Relaxed structures: Ru2IrNiSi8

Biaxial strain was applied to Ru2IrNiSi8 in the (001) plane. Positive strain is tensile. Indices refer to the conventional cell of the ordered crystal (P2/m). On the hexagonal axes of the simpler crystal in which Ir and Ni aren't told apart, (001) is of the type {0001}. The atoms and the rest of the lattice relaxed, so that the only stress is the imposed one.

Ru2IrNiSi8 (P2/m), -1% biaxial strain in the (001) plane, relaxed in r2SCAN (VASP):
{"group": "P2/m", "cell": {"a": 6.752, "b": 3.873, "c": 7.014, "beta": 109.13}, "sites": [["Ir", "1e", 0.5, 0.5, 0], ["Ni", "1a", 0, 0, 0], ["Ru", "1f", 0, 0.5, 0.5], ["Ru", "1g", 0.5, 0, 0.5], ["Si", "2m", 0.1173, 0, 0.353], ["Si", "2m", 0.3643, 0, 0.1325], ["Si", "2n", 0.1136, 0.5, 0.8727], ["Si", "2n", 0.3773, 0.5, 0.6323]]}

Ru2IrNiSi8 (P2/m), -1% biaxial strain in the (001) plane, relaxed in PBEsol (VASP):
{"group": "P2/m", "cell": {"a": 6.743, "b": 3.881, "c": 6.991, "beta": 108.97}, "sites": [["Ir", "1e", 0.5, 0.5, 0], ["Ni", "1a", 0, 0, 0], ["Ru", "1f", 0, 0.5, 0.5], ["Ru", "1g", 0.5, 0, 0.5], ["Si", "2m", 0.1177, 0, 0.355], ["Si", "2m", 0.3644, 0, 0.1318], ["Si", "2n", 0.1138, 0.5, 0.873], ["Si", "2n", 0.3768, 0.5, 0.631]]}

Ru2IrNiSi8 (P2/m), -0.5% biaxial strain in the (001) plane, relaxed in r2SCAN (VASP):
{"group": "P2/m", "cell": {"a": 6.786, "b": 3.892, "c": 6.961, "beta": 109.3}, "sites": [["Ir", "1e", 0.5, 0.5, 0], ["Ni", "1a", 0, 0, 0], ["Ru", "1f", 0, 0.5, 0.5], ["Ru", "1g", 0.5, 0, 0.5], ["Si", "2m", 0.1186, 0, 0.3566], ["Si", "2m", 0.363, 0, 0.1295], ["Si", "2n", 0.1145, 0.5, 0.8749], ["Si", "2n", 0.376, 0.5, 0.6287]]}

Ru2IrNiSi8 (P2/m), -0.5% biaxial strain in the (001) plane, relaxed in PBEsol (VASP):
{"group": "P2/m", "cell": {"a": 6.777, "b": 3.9, "c": 6.943, "beta": 109.16}, "sites": [["Ir", "1e", 0.5, 0.5, 0], ["Ni", "1a", 0, 0, 0], ["Ru", "1f", 0, 0.5, 0.5], ["Ru", "1g", 0.5, 0, 0.5], ["Si", "2m", 0.1189, 0, 0.3581], ["Si", "2m", 0.3633, 0, 0.1291], ["Si", "2n", 0.1145, 0.5, 0.875], ["Si", "2n", 0.3757, 0.5, 0.6278]]}

Ru2IrNiSi8 (P2/m), +0.5% biaxial strain in the (001) plane, relaxed in r2SCAN (VASP):
{"group": "P2/m", "cell": {"a": 6.854, "b": 3.932, "c": 6.868, "beta": 109.51}, "sites": [["Ir", "1e", 0.5, 0.5, 0], ["Ni", "1a", 0, 0, 0], ["Ru", "1f", 0, 0.5, 0.5], ["Ru", "1g", 0.5, 0, 0.5], ["Si", "2m", 0.1214, 0, 0.3621], ["Si", "2m", 0.3605, 0, 0.1241], ["Si", "2n", 0.1163, 0.5, 0.8788], ["Si", "2n", 0.3733, 0.5, 0.6223]]}

Ru2IrNiSi8 (P2/m), +0.5% biaxial strain in the (001) plane, relaxed in PBEsol (VASP):
{"group": "P2/m", "cell": {"a": 6.846, "b": 3.94, "c": 6.853, "beta": 109.43}, "sites": [["Ir", "1e", 0.5, 0.5, 0], ["Ni", "1a", 0, 0, 0], ["Ru", "1f", 0, 0.5, 0.5], ["Ru", "1g", 0.5, 0, 0.5], ["Si", "2m", 0.1213, 0, 0.3634], ["Si", "2m", 0.3611, 0, 0.1239], ["Si", "2n", 0.1161, 0.5, 0.8788], ["Si", "2n", 0.3733, 0.5, 0.6217]]}

Ru2IrNiSi8 (P2/m), +1% biaxial strain in the (001) plane, relaxed in r2SCAN (VASP):
{"group": "P2/m", "cell": {"a": 6.832, "b": 3.951, "c": 6.889, "beta": 109.61}, "sites": [["Ir", "1f", 0, 0.5, 0.5], ["Ni", "1a", 0, 0, 0], ["Ru", "1e", 0.5, 0.5, 0], ["Ru", "1g", 0.5, 0, 0.5], ["Si", "2m", 0.1219, 0, 0.3595], ["Si", "2m", 0.3645, 0, 0.1225], ["Si", "2n", 0.1196, 0.5, 0.8829], ["Si", "2n", 0.3806, 0.5, 0.6278]]}

Ru2IrNiSi8 (P2/m), +1% biaxial strain in the (001) plane, relaxed in PBEsol (VASP):
{"group": "P2/m", "cell": {"a": 6.815, "b": 3.959, "c": 6.88, "beta": 109.53}, "sites": [["Ir", "1f", 0, 0.5, 0.5], ["Ni", "1a", 0, 0, 0], ["Ru", "1e", 0.5, 0.5, 0], ["Ru", "1g", 0.5, 0, 0.5], ["Si", "2m", 0.1218, 0, 0.3602], ["Si", "2m", 0.3655, 0, 0.1224], ["Si", "2n", 0.1197, 0.5, 0.8831], ["Si", "2n", 0.381, 0.5, 0.6278]]}

Ru2IrNiSi8 (P2/m), +1% biaxial strain in the (001) plane, other dimensions held, relaxed in r2SCAN (VASP):
{"group": "P2/m", "cell": {"a": 6.889, "b": 3.951, "c": 6.919, "beta": 109.6}, "sites": [["Ir", "1e", 0.5, 0.5, 0], ["Ni", "1a", 0, 0, 0], ["Ru", "1f", 0, 0.5, 0.5], ["Ru", "1g", 0.5, 0, 0.5], ["Si", "2m", 0.1212, 0, 0.362], ["Si", "2m", 0.3613, 0, 0.1247], ["Si", "2n", 0.1162, 0.5, 0.8784], ["Si", "2n", 0.3739, 0.5, 0.6228]]}

Ru2IrNiSi8 (P2/m), +1% biaxial strain in the (001) plane, other dimensions held, relaxed in PBEsol (VASP):
{"group": "P2/m", "cell": {"a": 6.88, "b": 3.959, "c": 6.905, "beta": 109.5}, "sites": [["Ir", "1e", 0.5, 0.5, 0], ["Ni", "1a", 0, 0, 0], ["Ru", "1f", 0, 0.5, 0.5], ["Ru", "1g", 0.5, 0, 0.5], ["Si", "2m", 0.1212, 0, 0.3633], ["Si", "2m", 0.3619, 0, 0.1246], ["Si", "2n", 0.1161, 0.5, 0.8783], ["Si", "2n", 0.3738, 0.5, 0.6222]]}
